Relaxed structures: TaS2

In TaS2, one S atom in 16 was replaced by P, Cl or Te. All runs used one cell of 24 atoms, in which the atoms and the lattice relaxed.

TaS2 (P63/mmc), relaxed in SCAN+rVV10 (VASP):
{"group": "P6_3/mmc", "cell": {"a": 3.311, "c": 12.202}, "sites": [["S", "4f", "1/3", "2/3", 0.1229], ["Ta", "2b", 0, 0, 0.25]]}

TaS2 (P63/mmc), relaxed in optB88-vdW (CP2K):
{"group": "P6_3/mmc", "cell": {"a": 3.33, "c": 12.09}, "sites": [["S", "4f", "1/3", "2/3", 0.1205], ["Ta", "2b", 0, 0, 0.25]]}

P substituting for S in TaS2 (P63/mmc), 1 in 16, relaxed in r2SCAN+D3(BJ) (our DFT code):
{"group": "P3m1", "cell": {"a": 6.654, "c": 11.94}, "sites": [["P", "1a", 0, 0, 0.1136], ["S", "1a", 0, 0, 0.3806], ["S", "1c", "2/3", "1/3", 0.6187], ["S", "1c", "2/3", "1/3", 0.8852], ["S", "3d", 0.1645, 0.329, 0.881], ["S", "3d", 0.1659, 0.3318, 0.6244], ["S", "3d", 0.5001, 0.0002, 0.1191], ["S", "3d", 0.5002, 0.0004, 0.3772], ["Ta", "1b", "1/3", "2/3", 0.2493], ["Ta", "1b", "1/3", "2/3", 0.7537], ["Ta", "3d", 0.3257, 0.1628, 0.2459], ["Ta", "3d", 0.3441, 0.172, 0.7521]]}

P substituting for S in TaS2 (P63/mmc), 1 in 16, relaxed in rVV10 (our DFT code):
{"group": "P3m1", "cell": {"a": 6.738, "c": 11.998}, "sites": [["P", "1a", 0, 0, 0.1149], ["S", "1a", 0, 0, 0.3806], ["S", "1c", "2/3", "1/3", 0.6181], ["S", "1c", "2/3", "1/3", 0.885], ["S", "3d", 0.0005, 0.5003, 0.3794], ["S", "3d", 0.0008, 0.5004, 0.1173], ["S", "3d", 0.1647, 0.3294, 0.8826], ["S", "3d", 0.1663, 0.3326, 0.6223], ["Ta", "1b", "1/3", "2/3", 0.2498], ["Ta", "1b", "1/3", "2/3", 0.7536], ["Ta", "3d", 0.3304, 0.1652, 0.2461], ["Ta", "3d", 0.3406, 0.1703, 0.7516]]}

P substituting for S in TaS2 (P63/mmc), 1 in 16, relaxed in r2SCAN+rVV10 (our DFT code):
{"group": "P3m1", "cell": {"a": 6.662, "c": 12.008}, "sites": [["P", "1a", 0, 0, 0.114], ["S", "1a", 0, 0, 0.38], ["S", "1c", "2/3", "1/3", 0.6195], ["S", "1c", "2/3", "1/3", 0.8848], ["S", "3d", 0.1645, 0.3291, 0.8806], ["S", "3d", 0.1659, 0.3317, 0.6251], ["S", "3d", 0.5001, 0.0001, 0.1195], ["S", "3d", 0.5002, 0.0004, 0.3764], ["Ta", "1b", "1/3", "2/3", 0.2491], ["Ta", "1b", "1/3", "2/3", 0.7538], ["Ta", "3d", 0.3255, 0.1628, 0.2458], ["Ta", "3d", 0.3441, 0.172, 0.7522]]}

P substituting for S in TaS2 (P63/mmc), 1 in 16, relaxed in SCAN+rVV10 (VASP):
{"group": "P3m1", "cell": {"a": 6.64, "c": 12.005}, "sites": [["P", "1a", 0, 0, 0.1139], ["S", "1a", 0, 0, 0.3791], ["S", "1c", "2/3", "1/3", 0.6201], ["S", "1c", "2/3", "1/3", 0.8852], ["S", "3d", 0.1646, 0.3292, 0.8804], ["S", "3d", 0.1657, 0.3314, 0.626], ["S", "3d", 0.5001, 0.0001, 0.1195], ["S", "3d", 0.5002, 0.0004, 0.3757], ["Ta", "1b", "1/3", "2/3", 0.2489], ["Ta", "1b", "1/3", "2/3", 0.7539], ["Ta", "3d", 0.3253, 0.1627, 0.2452], ["Ta", "3d", 0.3447, 0.1723, 0.7528]]}

P substituting for S in TaS2 (P63/mmc), 1 in 16, relaxed in HSE06+D3(BJ) (our DFT code):
{"group": "P3m1", "cell": {"a": 6.567, "c": 11.367}, "sites": [["P", "1a", 0, 0, 0.1063], ["S", "1a", 0, 0, 0.3853], ["S", "1c", "2/3", "1/3", 0.6114], ["S", "1c", "2/3", "1/3", 0.8926], ["S", "3d", 0.1628, 0.3256, 0.8878], ["S", "3d", 0.1658, 0.3317, 0.6191], ["S", "3d", 0.5001, 0.0003, 0.112], ["S", "3d", 0.5002, 0.0004, 0.3836], ["Ta", "1b", "1/3", "2/3", 0.2488], ["Ta", "1b", "1/3", "2/3", 0.755], ["Ta", "3d", 0.3289, 0.1645, 0.2455], ["Ta", "3d", 0.3463, 0.1732, 0.7523]]}

P substituting for S in TaS2 (P63/mmc), 1 in 16, relaxed in optB88-vdW (CP2K):
{"group": "P3m1", "cell": {"a": 6.699, "c": 11.874}, "sites": [["P", "1a", 0, 0, 0.1278], ["S", "1a", 0, 0, 0.373], ["S", "1c", "2/3", "1/3", 0.6177], ["S", "1c", "2/3", "1/3", 0.8845], ["S", "3d", 0.0033, 0.5017, 0.1153], ["S", "3d", 0.0045, 0.5023, 0.3812], ["S", "3d", 0.1646, 0.3291, 0.8824], ["S", "3d", 0.1661, 0.3321, 0.6216], ["Ta", "1b", "1/3", "2/3", 0.2483], ["Ta", "1b", "1/3", "2/3", 0.7528], ["Ta", "3d", 0.3407, 0.1703, 0.7513], ["Ta", "3d", 0.3508, 0.1754, 0.2467]]}

Cl substituting for S in TaS2 (P63/mmc), 1 in 16, relaxed in r2SCAN+D3(BJ) (our DFT code):
{"group": "P3m1", "cell": {"a": 6.637, "c": 12.169}, "sites": [["Cl", "1a", 0, 0, 0.1205], ["S", "1a", 0, 0, 0.3699], ["S", "1c", "2/3", "1/3", 0.618], ["S", "1c", "2/3", "1/3", 0.8801], ["S", "3d", 0.0016, 0.5008, 0.3814], ["S", "3d", 0.0029, 0.5014, 0.1229], ["S", "3d", 0.1654, 0.3308, 0.6227], ["S", "3d", 0.1656, 0.3311, 0.875], ["Ta", "1b", "1/3", "2/3", 0.2525], ["Ta", "1b", "1/3", "2/3", 0.7487], ["Ta", "3d", 0.3439, 0.1719, 0.7489], ["Ta", "3d", 0.3522, 0.1761, 0.2526]]}

Cl substituting for S in TaS2 (P63/mmc), 1 in 16, relaxed in rVV10 (our DFT code):
{"group": "P3m1", "cell": {"a": 6.72, "c": 12.202}, "sites": [["Cl", "1a", 0, 0, 0.1183], ["S", "1a", 0, 0, 0.3708], ["S", "1c", "2/3", "1/3", 0.62], ["S", "1c", "2/3", "1/3", 0.8787], ["S", "3d", 0.0015, 0.5007, 0.383], ["S", "3d", 0.0028, 0.5014, 0.1211], ["S", "3d", 0.1664, 0.3329, 0.6199], ["S", "3d", 0.1668, 0.3335, 0.8781], ["Ta", "1b", "1/3", "2/3", 0.2525], ["Ta", "1b", "1/3", "2/3", 0.7488], ["Ta", "3d", 0.3339, 0.167, 0.7491], ["Ta", "3d", 0.3526, 0.1763, 0.2525]]}

Cl substituting for S in TaS2 (P63/mmc), 1 in 16, relaxed in r2SCAN+rVV10 (our DFT code):
{"group": "P3m1", "cell": {"a": 6.644, "c": 12.213}, "sites": [["Cl", "1a", 0, 0, 0.1207], ["S", "1a", 0, 0, 0.3695], ["S", "1c", "2/3", "1/3", 0.6182], ["S", "1c", "2/3", "1/3", 0.88], ["S", "3d", 0.0016, 0.5008, 0.3811], ["S", "3d", 0.0029, 0.5014, 0.1232], ["S", "3d", 0.1653, 0.3306, 0.6231], ["S", "3d", 0.1655, 0.331, 0.8746], ["Ta", "1b", "1/3", "2/3", 0.2526], ["Ta", "1b", "1/3", "2/3", 0.7487], ["Ta", "3d", 0.3445, 0.1722, 0.7489], ["Ta", "3d", 0.3523, 0.1762, 0.2526]]}

Cl substituting for S in TaS2 (P63/mmc), 1 in 16, relaxed in SCAN+rVV10 (VASP):
{"group": "P3m1", "cell": {"a": 6.623, "c": 12.236}, "sites": [["Cl", "1a", 0, 0, 0.1212], ["S", "1a", 0, 0, 0.3692], ["S", "1c", "2/3", "1/3", 0.6182], ["S", "1c", "2/3", "1/3", 0.8791], ["S", "3d", 0.0014, 0.5007, 0.3809], ["S", "3d", 0.0022, 0.5011, 0.1243], ["S", "3d", 0.1654, 0.3308, 0.8736], ["S", "3d", 0.1655, 0.331, 0.6234], ["Ta", "1b", "1/3", "2/3", 0.2527], ["Ta", "1b", "1/3", "2/3", 0.7486], ["Ta", "3d", 0.3448, 0.1724, 0.7484], ["Ta", "3d", 0.3525, 0.1763, 0.2531]]}

Cl substituting for S in TaS2 (P63/mmc), 1 in 16, relaxed in HSE06+D3(BJ) (our DFT code):
{"group": "P3m1", "cell": {"a": 6.557, "c": 11.653}, "sites": [["Cl", "1a", 0, 0, 0.117], ["S", "1a", 0, 0, 0.3762], ["S", "1c", "2/3", "1/3", 0.6111], ["S", "1c", "2/3", "1/3", 0.8866], ["S", "3d", 0.0025, 0.5012, 0.387], ["S", "3d", 0.0029, 0.5015, 0.1173], ["S", "3d", 0.1646, 0.3293, 0.6174], ["S", "3d", 0.1651, 0.3302, 0.8796], ["Ta", "1b", "1/3", "2/3", 0.2524], ["Ta", "1b", "1/3", "2/3", 0.7481], ["Ta", "3d", 0.3466, 0.1733, 0.7486], ["Ta", "3d", 0.3518, 0.1759, 0.2529]]}

Cl substituting for S in TaS2 (P63/mmc), 1 in 16, relaxed in optB88-vdW (CP2K):
{"group": "P3m1", "cell": {"a": 6.658, "c": 12.143}, "sites": [["Cl", "1a", 0, 0, 0.1183], ["S", "1a", 0, 0, 0.371], ["S", "1c", "2/3", "1/3", 0.6188], ["S", "1c", "2/3", "1/3", 0.8799], ["S", "3d", 0.0014, 0.5007, 0.3825], ["S", "3d", 0.0025, 0.5012, 0.1212], ["S", "3d", 0.166, 0.3321, 0.6207], ["S", "3d", 0.1662, 0.3324, 0.8775], ["Ta", "1b", "1/3", "2/3", 0.2522], ["Ta", "1b", "1/3", "2/3", 0.749], ["Ta", "3d", 0.3382, 0.1691, 0.7492], ["Ta", "3d", 0.3515, 0.1757, 0.2524]]}

Te substituting for S in TaS2 (P63/mmc), 1 in 16, relaxed in r2SCAN+D3(BJ) (our DFT code):
{"group": "P3m1", "cell": {"a": 6.692, "c": 12.274}, "sites": [["S", "1a", 0, 0, 0.3712], ["S", "1c", "2/3", "1/3", 0.6171], ["S", "1c", "2/3", "1/3", 0.8771], ["S", "3d", 0.0038, 0.5019, 0.1301], ["S", "3d", 0.0056, 0.5028, 0.385], ["S", "3d", 0.1645, 0.329, 0.6213], ["S", "3d", 0.1661, 0.3322, 0.8697], ["Ta", "1b", "1/3", "2/3", 0.2586], ["Ta", "1b", "1/3", "2/3", 0.7446], ["Ta", "3d", 0.3459, 0.1729, 0.7464], ["Ta", "3d", 0.3531, 0.1765, 0.2572], ["Te", "1a", 0, 0, 0.102]]}

Te substituting for S in TaS2 (P63/mmc), 1 in 16, relaxed in rVV10 (our DFT code):
{"group": "P3m1", "cell": {"a": 6.773, "c": 12.344}, "sites": [["S", "1a", 0, 0, 0.3734], ["S", "1c", "2/3", "1/3", 0.6165], ["S", "1c", "2/3", "1/3", 0.8773], ["S", "3d", 0.003, 0.5015, 0.1294], ["S", "3d", 0.005, 0.5025, 0.3867], ["S", "3d", 0.1648, 0.3296, 0.6193], ["S", "3d", 0.1666, 0.3331, 0.8709], ["Ta", "1b", "1/3", "2/3", 0.2587], ["Ta", "1b", "1/3", "2/3", 0.7439], ["Ta", "3d", 0.343, 0.1715, 0.7461], ["Ta", "3d", 0.3513, 0.1757, 0.2579], ["Te", "1a", 0, 0, 0.0997]]}

Te substituting for S in TaS2 (P63/mmc), 1 in 16, relaxed in r2SCAN+rVV10 (our DFT code):
{"group": "P3m1", "cell": {"a": 6.698, "c": 12.339}, "sites": [["S", "1a", 0, 0, 0.3709], ["S", "1c", "2/3", "1/3", 0.6177], ["S", "1c", "2/3", "1/3", 0.8765], ["S", "3d", 0.0038, 0.5019, 0.1307], ["S", "3d", 0.0054, 0.5027, 0.3845], ["S", "3d", 0.1645, 0.3291, 0.6218], ["S", "3d", 0.1661, 0.3323, 0.8692], ["Ta", "1b", "1/3", "2/3", 0.2587], ["Ta", "1b", "1/3", "2/3", 0.7446], ["Ta", "3d", 0.3456, 0.1728, 0.7464], ["Ta", "3d", 0.3528, 0.1764, 0.2572], ["Te", "1a", 0, 0, 0.1024]]}

Te substituting for S in TaS2 (P63/mmc), 1 in 16, relaxed in SCAN+rVV10 (VASP):
{"group": "P3m1", "cell": {"a": 6.674, "c": 12.322}, "sites": [["S", "1a", 0, 0, 0.3709], ["S", "1c", "2/3", "1/3", 0.6181], ["S", "1c", "2/3", "1/3", 0.8765], ["S", "3d", 0.003, 0.5015, 0.1308], ["S", "3d", 0.0056, 0.5028, 0.3842], ["S", "3d", 0.1643, 0.3286, 0.6219], ["S", "3d", 0.1663, 0.3327, 0.8688], ["Ta", "1b", "1/3", "2/3", 0.2583], ["Ta", "1b", "1/3", "2/3", 0.7439], ["Ta", "3d", 0.346, 0.173, 0.7465], ["Ta", "3d", 0.3527, 0.1763, 0.2575], ["Te", "1a", 0, 0, 0.1031]]}

Te substituting for S in TaS2 (P63/mmc), 1 in 16, relaxed in HSE06+D3(BJ) (our DFT code):
{"group": "P3m1", "cell": {"a": 6.608, "c": 11.686}, "sites": [["S", "1a", 0, 0, 0.3757], ["S", "1c", "2/3", "1/3", 0.6118], ["S", "1c", "2/3", "1/3", 0.8859], ["S", "3d", 0.0042, 0.5021, 0.1217], ["S", "3d", 0.0066, 0.5033, 0.3898], ["S", "3d", 0.164, 0.3279, 0.617], ["S", "3d", 0.1653, 0.3305, 0.8771], ["Ta", "1b", "1/3", "2/3", 0.2569], ["Ta", "1b", "1/3", "2/3", 0.7469], ["Ta", "3d", 0.3473, 0.1737, 0.748], ["Ta", "3d", 0.3538, 0.1769, 0.2556], ["Te", "1a", 0, 0, 0.0951]]}

Te substituting for S in TaS2 (P63/mmc), 1 in 16, relaxed in optB88-vdW (CP2K):
{"group": "P3m1", "cell": {"a": 6.71, "c": 12.324}, "sites": [["S", "1a", 0, 0, 0.3743], ["S", "1c", "2/3", "1/3", 0.6171], ["S", "1c", "2/3", "1/3", 0.8757], ["S", "3d", 0.0026, 0.5013, 0.1308], ["S", "3d", 0.004, 0.502, 0.3865], ["S", "3d", 0.165, 0.3299, 0.619], ["S", "3d", 0.167, 0.334, 0.8698], ["Ta", "1b", "1/3", "2/3", 0.2593], ["Ta", "1b", "1/3", "2/3", 0.743], ["Ta", "3d", 0.3415, 0.1707, 0.7455], ["Ta", "3d", 0.3496, 0.1748, 0.2587], ["Te", "1a", 0, 0, 0.0995]]}
